Relaxed structures: Mg2ScNbO6

In Mg2ScNbO6, every Sc atom was replaced by Y, La or Lu. Each began in the structure of Mg2ScNbO6, and the atoms and the lattice relaxed within its symmetry.

Mg2YNbO6 (R3), relaxed in PBEsol:
{"group": "R3", "cell": {"a": 5.303, "c": 14.218}, "sites": [["Mg", "3a", 0, 0, 0.4993], ["Mg", "3a", 0, 0, 0.9989], ["Nb", "3a", 0, 0, 0.2059], ["O", "9b", 0.0243, 0.3397, 0.2666], ["O", "9b", 0.0251, 0.7286, 0.1067], ["Y", "3a", 0, 0, 0.7168]]}

Mg2LuNbO6 (R3), relaxed in PBEsol:
{"group": "R3", "cell": {"a": 5.272, "c": 14.188}, "sites": [["Lu", "3a", 0, 0, 0.2864], ["Mg", "3a", 0, 0, 0.0009], ["Mg", "3a", 0, 0, 0.5021], ["Nb", "3a", 0, 0, 0.794], ["O", "9b", 0.0077, 0.3609, 0.0657], ["O", "9b", 0.0528, 0.6809, 0.5596]]}

Mg2YNbO6 (R3), held on the lattice of Mg2ScNbO6, relaxed in r2SCAN:
{"group": "R3", "cell": {"a": 5.202, "c": 14.047}, "sites": [["Mg", "3a", 0, 0, 0.0008], ["Mg", "3a", 0, 0, 0.4978], ["Nb", "3a", 0, 0, 0.7938], ["O", "9b", 0.0093, 0.3222, 0.4009], ["O", "9b", 0.068, 0.7032, 0.5612], ["Y", "3a", 0, 0, 0.2804]]}

Mg2YNbO6 (R3), held on the lattice of Mg2ScNbO6, relaxed in PBEsol:
{"group": "R3", "cell": {"a": 5.199, "c": 14.007}, "sites": [["Mg", "3a", 0, 0, 0.5018], ["Mg", "3a", 0, 0, 0.9987], ["Nb", "3a", 0, 0, 0.2062], ["O", "9b", 0.0225, 0.3446, 0.2662], ["O", "9b", 0.0325, 0.6327, 0.7721], ["Y", "3a", 0, 0, 0.7192]]}
